Relaxed structures: In3Ga3STe5

Sheets with different numbers of layers were taken from layered In3Ga3STe5, stacked as in the bulk. Each sheet stands free in vacuum, and its atoms and in-plane lattice relaxed.

In3Ga3STe5 (Cm), relaxed in rVV10:
{"group": "Cm", "cell": {"a": 17.557, "b": 4.23, "c": 10.675, "beta": 102.12}, "sites": [["Ga", "2a", 0.0825, 0.5, 0.0799], ["Ga", "2a", 0.2499, 0, 0.3128], ["Ga", "2a", 0.3548, 0.5, 0.5612], ["In", "2a", 0.1287, 0, 0.4273], ["In", "2a", 0.2531, 0.5, 0.7134], ["In", "2a", 0.4502, 0, 0.9039], ["S", "2a", 0.3285, 0.5, 0.3359], ["Te", "2a", 0.0281, 0.5, 0.3058], ["Te", "2a", 0.1395, 0, 0.6996], ["Te", "2a", 0.1796, 0, 0.0618], ["Te", "2a", 0.3516, 0.5, 0.9677], ["Te", "2a", 0.4535, 0, 0.6307]]}

A sheet of In3Ga3STe5 (Cm), 1 layer, relaxed in r2SCAN+D3(BJ):
12
Lattice="12.1564 -0.0028 0 -0.6972 4.0606 0 0 0 18.518" pbc="T T F"
S 5.063 2.959 6.53
Te 2.037 0.35 6.713
Te 8.73 1.499 6.854
Ga 4.53 0.778 7.494
Ga 6.969 3.287 7.799
Ga 0.971 2.257 8.275
In 10.65 1.829 8.955
In 4.327 0.743 10.09
In 7.1 3.309 10.405
Te 2.168 2.462 10.683
Te 9.853 3.782 10.856
Te 6.357 1.092 12.007

A sheet of In3Ga3STe5 (Cm), 1 layer, relaxed in rVV10:
12
Lattice="12.3687 -0.0069 0 -0.7108 4.1393 0 0 0 18.518" pbc="T T F"
S 5.152 3.015 6.503
Te 2.066 0.355 6.653
Te 8.893 1.527 6.8
Ga 4.597 0.789 7.488
Ga 7.102 3.35 7.773
Ga 0.978 2.299 8.248
In 10.83 1.86 8.952
In 4.379 0.752 10.137
In 7.242 3.374 10.429
Te 2.183 2.505 10.728
Te 10.048 3.856 10.895
Te 6.479 1.113 12.055

A sheet of In3Ga3STe5 (Cm), 2 layers, relaxed in r2SCAN+D3(BJ):
24
Lattice="12.1998 0.0023 0 -0.698 4.065 0 0 0 25.959" pbc="T T F"
S 5.095 2.967 6.501
Te 2.072 0.356 6.663
Te 8.785 1.508 6.773
Ga 4.559 0.783 7.468
Ga 7.029 3.299 7.724
Ga 1.003 2.265 8.221
In 10.716 1.84 8.866
In 4.326 0.743 10.062
In 7.18 3.325 10.322
Te 2.166 2.464 10.652
Te 9.934 3.798 10.773
Te 6.421 1.102 11.904
S 0.929 0.16 14.017
Te 9.418 1.617 14.225
Te 3.855 2.754 14.391
Ga -0.289 2.043 14.982
Ga 2.802 0.481 15.33
Ga 8.326 3.522 15.771
In 5.836 3.094 16.432
In 11.704 2.01 17.58
In 2.965 0.509 17.931
Te 9.539 3.73 18.17
Te 5.729 0.984 18.334
Te 1.517 2.353 19.523

A sheet of In3Ga3STe5 (Cm), 2 layers, relaxed in rVV10:
24
Lattice="12.4318 -0.0041 0 -0.7134 4.155 0 0 0 25.959" pbc="T T F"
S 5.181 3.028 6.537
Te 2.095 0.36 6.659
Te 8.952 1.537 6.774
Ga 4.622 0.794 7.519
Ga 7.165 3.369 7.747
Ga 1.005 2.311 8.249
In 10.907 1.873 8.916
In 4.37 0.75 10.167
In 7.333 3.398 10.397
Te 2.172 2.512 10.761
Te 10.147 3.881 10.867
Te 6.549 1.124 12.004
S 0.957 0.164 13.916
Te 9.589 1.647 14.114
Te 3.948 2.817 14.291
Ga -0.3 2.087 14.904
Ga 2.87 0.493 15.246
Ga 8.479 3.595 15.698
In 5.947 3.16 16.389
In 11.916 2.046 17.561
In 3.046 0.523 17.899
Te 9.717 3.807 18.159
Te 5.863 1.007 18.327
Te 1.564 2.407 19.511
